Relaxed structures: LiCaSi2

The amount of Mg in LiCaSi2 was varied, by putting it in place of one Li atom in cells of 32 and 16 atoms. In each cell the atoms and the lattice relaxed.

LiCaSi2 (Pnma), relaxed in r2SCAN (VASP):
{"group": "Pnma", "cell": {"a": 7.953, "b": 3.799, "c": 10.65}, "sites": [["Ca", "4c", 0.1319, 0.75, 0.6351], ["Li", "4c", 0.0004, 0.75, 0.1124], ["Si", "4c", 0.1703, 0.75, 0.3258], ["Si", "4c", 0.2293, 0.75, 0.9308]]}

LiCaSi2 (Pnma), relaxed in PBEsol (VASP):
{"group": "Pnma", "cell": {"a": 7.831, "b": 3.781, "c": 10.532}, "sites": [["Ca", "4c", 0.1343, 0.75, 0.6354], ["Li", "4c", 0.0016, 0.25, 0.8882], ["Si", "4c", 0.1668, 0.75, 0.3243], ["Si", "4c", 0.2312, 0.75, 0.9323]]}

LiCaSi2 (Pnma), relaxed in SG4 (VASP):
{"group": "Pnma", "cell": {"a": 7.796, "b": 3.778, "c": 10.527}, "sites": [["Ca", "4c", 0.1356, 0.75, 0.6352], ["Li", "4c", 0.0015, 0.25, 0.8883], ["Si", "4c", 0.1664, 0.75, 0.3242], ["Si", "4c", 0.2312, 0.75, 0.932]]}

Mg substituting for Li in LiCaSi2 (Pnma), 12.5% Mg, relaxed in r2SCAN (VASP):
32
Lattice="0 -7.602 0 7.9927 0 0.0017 0.0023 3.801 10.6591" pbc="T T T"
Si 6.164 -6.652 0.749
Si 6.16 -2.851 0.748
Li 7.987 -4.751 1.18
Li 7.987 -0.951 1.18
Ca 2.953 -6.652 1.438
Ca 2.952 -2.851 1.436
Si 5.346 -4.751 1.858
Si 5.346 -0.951 1.858
Si 1.347 -4.739 3.467
Si 1.347 -0.963 3.467
Ca 6.949 -2.851 3.882
Ca 6.949 0.95 3.877
Li 3.991 -4.724 4.115
Li 3.991 -0.977 4.115
Si 2.151 -2.851 4.605
Si 2.123 0.95 4.577
Si 5.849 -4.748 6.054
Si 5.849 -0.953 6.054
Li 3.986 -2.851 6.539
Mg 3.975 0.95 6.513
Ca 1.018 -4.733 6.773
Ca 1.018 -0.969 6.773
Si 6.624 -2.851 7.211
Si 6.679 0.95 7.204
Si 2.66 -2.851 8.796
Si 2.659 0.95 8.831
Ca 5.065 -0.96 9.242
Ca 5.065 2.86 9.242
Li 0.016 -2.851 9.475
Li 0.02 0.95 9.483
Si 1.846 -0.96 9.916
Si 1.846 2.86 9.916

Mg substituting for Li in LiCaSi2 (Pnma), 12.5% Mg, relaxed in PBEsol (VASP):
32
Lattice="0 -7.5675 0 7.8794 0 0.0012 0.0016 3.7838 10.5449" pbc="T T T"
Si 6.065 -6.622 0.722
Si 6.059 -2.838 0.721
Li 7.864 -4.73 1.171
Li 7.864 -0.946 1.171
Ca 2.897 -6.622 1.429
Ca 2.897 -2.838 1.425
Si 5.249 -4.73 1.85
Si 5.249 -0.946 1.85
Si 1.305 -4.712 3.412
Si 1.305 -0.964 3.412
Ca 6.834 -2.838 3.832
Ca 6.836 0.946 3.829
Li 3.917 -4.711 4.078
Li 3.917 -0.965 4.078
Si 2.067 0.946 4.534
Si 2.113 -2.838 4.574
Si 5.794 -4.724 5.966
Si 5.794 -0.952 5.966
Mg 3.925 0.946 6.442
Li 3.956 -2.838 6.45
Ca 1.025 -4.713 6.705
Ca 1.025 -0.963 6.705
Si 6.554 -2.838 7.149
Si 6.611 0.946 7.138
Si 2.643 -2.838 8.686
Si 2.633 0.946 8.746
Ca 5.003 -0.953 9.135
Ca 5.003 2.845 9.135
Li 0.018 -2.838 9.373
Li 0.026 0.946 9.386
Si 1.823 -0.962 9.833
Si 1.823 2.854 9.833

Mg substituting for Li in LiCaSi2 (Pnma), 12.5% Mg, relaxed in SG4 (VASP):
32
Lattice="0 -7.5605 0 7.8509 0 0.0016 0.0021 3.7803 10.5351" pbc="T T T"
Si 6.043 -6.615 0.724
Si 6.037 -2.835 0.723
Li 7.836 -4.725 1.17
Li 7.836 -0.945 1.17
Ca 2.879 -6.615 1.428
Ca 2.878 -2.835 1.423
Si 5.228 -4.726 1.848
Si 5.228 -0.945 1.848
Si 1.298 -4.707 3.409
Si 1.298 -0.964 3.409
Ca 6.801 -2.835 3.828
Ca 6.803 0.945 3.826
Li 3.904 -4.708 4.076
Li 3.904 -0.962 4.076
Si 2.057 0.945 4.527
Si 2.106 -2.835 4.567
Si 5.777 -4.718 5.963
Si 5.777 -0.952 5.963
Li 3.943 -2.835 6.443
Mg 3.91 0.945 6.435
Ca 1.03 -4.709 6.699
Ca 1.03 -0.961 6.699
Si 6.534 -2.835 7.142
Si 6.59 0.945 7.131
Si 2.637 -2.835 8.678
Si 2.623 0.945 8.74
Ca 4.993 -0.952 9.127
Ca 4.993 2.842 9.127
Li 0.017 -2.835 9.365
Li 0.025 0.945 9.379
Si 1.816 -0.962 9.822
Si 1.816 2.852 9.822

Mg substituting for Li in LiCaSi2 (Pnma), 25% Mg, relaxed in r2SCAN (VASP):
16
Lattice="0 -3.8007 0 -8.0123 0 0.0029 0.004 0 -10.7007" pbc="T T T"
Si -1.83 -2.851 -9.943
Li 0.001 -0.95 -9.509
Ca -5.04 -2.851 -9.266
Si -2.661 -0.95 -8.837
Si -6.666 -0.95 -7.22
Ca -1.044 -2.851 -6.82
Li -4.027 -0.95 -6.594
Si -5.884 -2.851 -6.089
Si -2.126 -0.95 -4.65
Mg -4.03 -2.851 -4.152
Ca -7.019 -0.95 -3.896
Si -1.339 -2.851 -3.449
Si -5.328 -2.851 -1.836
Ca -2.919 -0.95 -1.401
Li -7.993 -2.851 -1.171
Si -6.161 -0.95 -0.75

Mg substituting for Li in LiCaSi2 (Pnma), 25% Mg, relaxed in PBEsol (VASP):
16
Lattice="0 -3.7833 0 -7.9029 0 0.0038 0.0051 0 -10.5944" pbc="T T T"
Si -1.823 -2.837 -9.868
Li -0.013 -0.946 -9.425
Ca -4.986 -2.837 -9.162
Si -2.643 -0.946 -8.739
Si -6.6 -0.946 -7.17
Ca -1.043 -2.837 -6.763
Li -3.975 -0.946 -6.519
Si -5.826 -2.837 -6.022
Si -2.056 -0.946 -4.626
Mg -3.961 -2.837 -4.117
Ca -6.894 -0.946 -3.849
Si -1.287 -2.837 -3.4
Si -5.246 -2.837 -1.809
Ca -2.872 -0.946 -1.396
Li -7.882 -2.837 -1.153
Si -6.076 -0.946 -0.708

Mg substituting for Li in LiCaSi2 (Pnma), 25% Mg, relaxed in SG4 (VASP):
16
Lattice="0 -3.7802 0 -7.8767 0 0.0028 0.0038 0 -10.5815" pbc="T T T"
Si -1.819 -2.835 -9.855
Li -0.015 -0.945 -9.415
Ca -4.98 -2.835 -9.15
Si -2.637 -0.945 -8.73
Si -6.583 -0.945 -7.161
Ca -1.049 -2.835 -6.756
Li -3.962 -0.945 -6.508
Si -5.808 -2.835 -6.018
Si -2.045 -0.945 -4.618
Mg -3.948 -2.835 -4.114
Ca -6.861 -0.945 -3.845
Si -1.279 -2.835 -3.397
Si -5.229 -2.835 -1.806
Ca -2.857 -0.945 -1.397
Li -7.856 -2.835 -1.152
Si -6.056 -0.945 -0.708
